Computed properties of YRhAu2 (I-4m2)

The starting structure is a calculated one from the Alexandria database (agm003164150).

r2SCAN: meta-GGA DFT (our DFT code), gave the structure
HSE06: hybrid DFT (our DFT code), at the r2SCAN geometry
PBEsol: plane-wave DFT (our DFT code), relaxed for itself
PET-MAD-S 1.6: machine-learned potential, relaxed for itself

Computing times, on virtual CPUs of a shared AMD EPYC server
Method | k-points | One run
r2SCAN (our DFT code) | 13×13×13 | 2 min on 1 CPU
r2SCAN (VASP) | 13×13×13 | not given
PBEsol (our DFT code) | 13×13×13 | 61 s on 1 CPU
r2SCAN+SOC (our DFT code) | 13×13×13 | 2 min on 2 CPUs
OFR2 (VASP) | 13×13×13 | not given
TM (VASP) | 13×13×13 | not given
HSE06 (our DFT code) | 12×12×12 | 86 s on 12 CPUs
PET-MAD-S 1.6 | n/a | under 1 s on 1 CPU
One run is the wall time to compute the 4-atom cell from scratch, at fixed geometry with those k-points, plus any analysis of its bands, orbitals and charges, which differs between methods.

The Fermi velocity is from interpolated bands, which at times puts it 10 to 20% too low. HSE06 tends to make a metal's bands too wide and its moments too large, so a GGA is often nearer to measurement. The density of states is a broadened average over interpolated bands, and can be 20% or more from the value at the Fermi level itself.

The crystal is tetragonal, I-4m2 (No. 119), with a = 4.203 Å, c = 8.307 Å. Its sites are Y 2a (0, 0, 0); Rh 2c (0, 1/2, 1/4); Au 2b (0, 0, 1/2), 2d (1/2, 0, 1/4).

Property | Method and value
Formation energy (eV/atom) | r2SCAN gives −0.671, PBEsol gives −0.627, PET-MAD-S 1.6 gives −0.647
Volume per atom (Å³) | r2SCAN gives 18.34, PBEsol gives 17.82, PET-MAD-S 1.6 gives 18.48
Bulk modulus (GPa) | PBEsol gives 148, PET-MAD-S 1.6 gives 129
Density of states at E_F (states/eV per atom) | r2SCAN gives 0.36, HSE06 gives 0.28, PBEsol gives 0.39
Shear modulus (GPa) | PBEsol gives 55, PET-MAD-S 1.6 gives 45
Debye temperature from elasticity (K) | PBEsol gives 257, PET-MAD-S 1.6 gives 235
Highest phonon at Γ (cm⁻¹) | PBEsol gives 180, PET-MAD-S 1.6 gives 182
Mean Fermi velocity (10⁵ m/s) | r2SCAN gives 5.6, HSE06 gives 6.9, PBEsol gives 5.1

It has no band gap in r2SCAN. It has none in HSE06 either.

At 0 K, PBEsol finds no imaginary vibration at the zone centre.